Relaxed structures: Ba3ZrTi2O9

A uniaxial stress strained Ba3ZrTi2O9 along [001]. Positive strain is tensile. The atoms and the rest of the lattice relaxed, so that the only stress is the imposed one.

Ba3ZrTi2O9 (P4mm), -1% uniaxial strain along [001], relaxed in r2SCAN (VASP):
{"group": "P4mm", "cell": {"a": 4.091, "c": 12.068}, "sites": [["Ba", "1b", 0.5, 0.5, 0.1811], ["Ba", "1b", 0.5, 0.5, 0.5335], ["Ba", "1b", 0.5, 0.5, 0.8573], ["O", "1a", 0, 0, 0.1804], ["O", "1a", 0, 0, 0.5343], ["O", "1a", 0, 0, 0.8574], ["O", "2c", 0, 0.5, 0.0202], ["O", "2c", 0, 0.5, 0.3574], ["O", "2c", 0, 0.5, 0.6945], ["Ti", "1a", 0, 0, 0.0199], ["Ti", "1a", 0, 0, 0.6946], ["Zr", "1a", 0, 0, 0.3573]]}

Ba3ZrTi2O9 (P4mm), -1% uniaxial strain along [001], relaxed in PBEsol (Quantum ESPRESSO) (doubtful: the cell's symmetry or starting geometry may have kept it from a lower structure):
{"group": "P4mm", "cell": {"a": 4.069, "c": 12.044}, "sites": [["Ba", "1b", 0.5, 0.5, 0.1812], ["Ba", "1b", 0.5, 0.5, 0.5334], ["Ba", "1b", 0.5, 0.5, 0.8573], ["O", "1a", 0, 0, 0.1805], ["O", "1a", 0, 0, 0.5342], ["O", "1a", 0, 0, 0.8574], ["O", "2c", 0, 0.5, 0.0202], ["O", "2c", 0, 0.5, 0.3574], ["O", "2c", 0, 0.5, 0.6945], ["Ti", "1a", 0, 0, 0.02], ["Ti", "1a", 0, 0, 0.6946], ["Zr", "1a", 0, 0, 0.3573]]}

Ba3ZrTi2O9 (P4mm), -0.5% uniaxial strain along [001], relaxed in r2SCAN (VASP):
{"group": "P4mm", "cell": {"a": 4.086, "c": 12.129}, "sites": [["Ba", "1b", 0.5, 0.5, 0.1824], ["Ba", "1b", 0.5, 0.5, 0.5349], ["Ba", "1b", 0.5, 0.5, 0.8583], ["O", "1a", 0, 0, 0.1791], ["O", "1a", 0, 0, 0.5332], ["O", "1a", 0, 0, 0.8558], ["O", "2c", 0, 0.5, 0.0197], ["O", "2c", 0, 0.5, 0.3549], ["O", "2c", 0, 0.5, 0.694], ["Ti", "1a", 0, 0, 0.0222], ["Ti", "1a", 0, 0, 0.6968], ["Zr", "1a", 0, 0, 0.3598]]}

Ba3ZrTi2O9 (P4mm), -0.5% uniaxial strain along [001], relaxed in PBEsol (Quantum ESPRESSO):
{"group": "P4mm", "cell": {"a": 4.063, "c": 12.104}, "sites": [["Ba", "1b", 0.5, 0.5, 0.1835], ["Ba", "1b", 0.5, 0.5, 0.5361], ["Ba", "1b", 0.5, 0.5, 0.8592], ["O", "1a", 0, 0, 0.1788], ["O", "1a", 0, 0, 0.5325], ["O", "1a", 0, 0, 0.855], ["O", "2c", 0, 0.5, 0.0193], ["O", "2c", 0, 0.5, 0.3526], ["O", "2c", 0, 0.5, 0.6937], ["Ti", "1a", 0, 0, 0.0238], ["Ti", "1a", 0, 0, 0.6983], ["Zr", "1a", 0, 0, 0.3614]]}

Ba3ZrTi2O9 (P4mm), +0.5% uniaxial strain along [001], relaxed in r2SCAN (VASP):
{"group": "P4mm", "cell": {"a": 4.075, "c": 12.251}, "sites": [["Ba", "1b", 0.5, 0.5, 0.1837], ["Ba", "1b", 0.5, 0.5, 0.537], ["Ba", "1b", 0.5, 0.5, 0.8595], ["O", "1a", 0, 0, 0.1777], ["O", "1a", 0, 0, 0.532], ["O", "1a", 0, 0, 0.8541], ["O", "2c", 0, 0.5, 0.0191], ["O", "2c", 0, 0.5, 0.3522], ["O", "2c", 0, 0.5, 0.6936], ["Ti", "1a", 0, 0, 0.0246], ["Ti", "1a", 0, 0, 0.6991], ["Zr", "1a", 0, 0, 0.3624]]}

Ba3ZrTi2O9 (P4mm), +0.5% uniaxial strain along [001], relaxed in PBEsol (Quantum ESPRESSO):
{"group": "P4mm", "cell": {"a": 4.051, "c": 12.226}, "sites": [["Ba", "1b", 0.5, 0.5, 0.1845], ["Ba", "1b", 0.5, 0.5, 0.538], ["Ba", "1b", 0.5, 0.5, 0.8603], ["O", "1a", 0, 0, 0.1775], ["O", "1a", 0, 0, 0.5315], ["O", "1a", 0, 0, 0.8535], ["O", "2c", 0, 0.5, 0.0188], ["O", "2c", 0, 0.5, 0.3503], ["O", "2c", 0, 0.5, 0.6934], ["Ti", "1a", 0, 0, 0.0258], ["Ti", "1a", 0, 0, 0.7003], ["Zr", "1a", 0, 0, 0.3636]]}

Ba3ZrTi2O9 (P4mm), +1% uniaxial strain along [001], relaxed in r2SCAN (VASP) (doubtful):
{"group": "P4mm", "cell": {"a": 4.07, "c": 12.312}, "sites": [["Ba", "1b", 0.5, 0.5, 0.1844], ["Ba", "1b", 0.5, 0.5, 0.5379], ["Ba", "1b", 0.5, 0.5, 0.8601], ["O", "1a", 0, 0, 0.177], ["O", "1a", 0, 0, 0.5314], ["O", "1a", 0, 0, 0.8532], ["O", "2c", 0, 0.5, 0.0189], ["O", "2c", 0, 0.5, 0.351], ["O", "2c", 0, 0.5, 0.6934], ["Ti", "1a", 0, 0, 0.0257], ["Ti", "1a", 0, 0, 0.7001], ["Zr", "1a", 0, 0, 0.3636]]}

Ba3ZrTi2O9 (P4mm), +1% uniaxial strain along [001], relaxed in PBEsol (Quantum ESPRESSO):
{"group": "P4mm", "cell": {"a": 4.046, "c": 12.287}, "sites": [["Ba", "1b", 0.5, 0.5, 0.185], ["Ba", "1b", 0.5, 0.5, 0.5389], ["Ba", "1b", 0.5, 0.5, 0.8608], ["O", "1a", 0, 0, 0.1769], ["O", "1a", 0, 0, 0.531], ["O", "1a", 0, 0, 0.8528], ["O", "2c", 0, 0.5, 0.0186], ["O", "2c", 0, 0.5, 0.3492], ["O", "2c", 0, 0.5, 0.6933], ["Ti", "1a", 0, 0, 0.0267], ["Ti", "1a", 0, 0, 0.7011], ["Zr", "1a", 0, 0, 0.3646]]}

Ba3ZrTi2O9 (P4mm), +1% uniaxial strain along [001], other dimensions held, relaxed in r2SCAN (VASP):
{"group": "P4mm", "cell": {"a": 4.081, "c": 12.312}, "sites": [["Ba", "1b", 0.5, 0.5, 0.1843], ["Ba", "1b", 0.5, 0.5, 0.538], ["Ba", "1b", 0.5, 0.5, 0.86], ["O", "1a", 0, 0, 0.177], ["O", "1a", 0, 0, 0.5314], ["O", "1a", 0, 0, 0.8531], ["O", "2c", 0, 0.5, 0.0189], ["O", "2c", 0, 0.5, 0.3512], ["O", "2c", 0, 0.5, 0.6934], ["Ti", "1a", 0, 0, 0.0256], ["Ti", "1a", 0, 0, 0.7001], ["Zr", "1a", 0, 0, 0.3635]]}

Ba3ZrTi2O9 (P4mm), +1% uniaxial strain along [001], other dimensions held, relaxed in PBEsol (Quantum ESPRESSO):
{"group": "P4mm", "cell": {"a": 4.057, "c": 12.287}, "sites": [["Ba", "1b", 0.5, 0.5, 0.1849], ["Ba", "1b", 0.5, 0.5, 0.5389], ["Ba", "1b", 0.5, 0.5, 0.8607], ["O", "1a", 0, 0, 0.1768], ["O", "1a", 0, 0, 0.531], ["O", "1a", 0, 0, 0.8528], ["O", "2c", 0, 0.5, 0.0186], ["O", "2c", 0, 0.5, 0.3495], ["O", "2c", 0, 0.5, 0.6933], ["Ti", "1a", 0, 0, 0.0266], ["Ti", "1a", 0, 0, 0.701], ["Zr", "1a", 0, 0, 0.3644]]}
